Crystal record: TiRhAl6 (P4/mmm)

TiRhAl6 was built from TiCuAl6 (P4/mmm; itself made from CuAl3 by substitution) by replacing Cu by Rh.

Method
Structure relaxed by r2SCAN in our DFT code. Relaxed separately: the hybrid HSE06 (our DFT code), PBEsol (our DFT code) and the machine-learned potential PET-OMAD-S.

Computing times, on virtual CPUs of a shared AMD EPYC server
Method | k-points | One run
r2SCAN (our DFT code) | 10×10×5 | 34 s on 1 CPU
r2SCAN (VASP) | 10×10×5 | not given
PBEsol (our DFT code) | 10×10×5 | 20 s on 1 CPU
rSCAN (VASP) | 10×10×5 | not given
rMS-RPBEl (VASP) | 10×10×5 | not given
HSE06 (our DFT code) | 8×8×4 | 67 s on 2 CPUs
HISS (our DFT code) | 8×8×4 | 72 s on 2 CPUs
PET-OMAD-S | n/a | under 1 s on 1 CPU
One run is the wall time to compute the 8-atom cell from scratch, at fixed geometry with those k-points, plus any analysis of its bands, orbitals and charges, which differs between methods.

HSE06 tends to make a metal's bands too wide and its moments too large, so a GGA is often nearer to measurement. The density of states is a broadened average over interpolated bands, and can be 20% or more from the value at the Fermi level itself.

Properties
Property | r2SCAN | HSE06 | PBEsol | PET-OMAD-S
Formation energy (eV/atom) | −0.474 | −0.506 | −0.432 | −0.402
Volume per atom (Å³) | 14.92 | 14.92 | 14.86 | 14.91
Bulk modulus (GPa) | n/a | 130 | 127 | 113
Density of states at E_F (states/eV per atom) | 0.26 | 0.21 | 0.27 | n/a
Shear modulus (GPa) | n/a | 76 | 75 | 57
Debye temperature from elasticity (K) | n/a | 561 | 559 | 489
Highest phonon at Γ (cm⁻¹) | n/a | 368 | 364 | 354

It has no band gap in r2SCAN. It has none in HSE06 or HISS either.

Stability
At 0 K, PBEsol finds an imaginary vibration in a supercell of 144 atoms, which may only come from too few k-points, though HSE06 finds no imaginary vibration at the zone centre.

Structure
The crystal is tetragonal (P4/mmm). Its primitive cell in extended XYZ format, in Å:
8
Lattice="3.8938 0 0 0 3.8938 0 0 0 7.8707" pbc="T T T"
Al 1.947 1.947 0
Al 0 1.947 2.053
Al 1.947 0 2.053
Al 1.947 1.947 3.935
Al 0 1.947 5.818
Al 1.947 0 5.818
Ti 0 0 0
Rh 0 0 3.935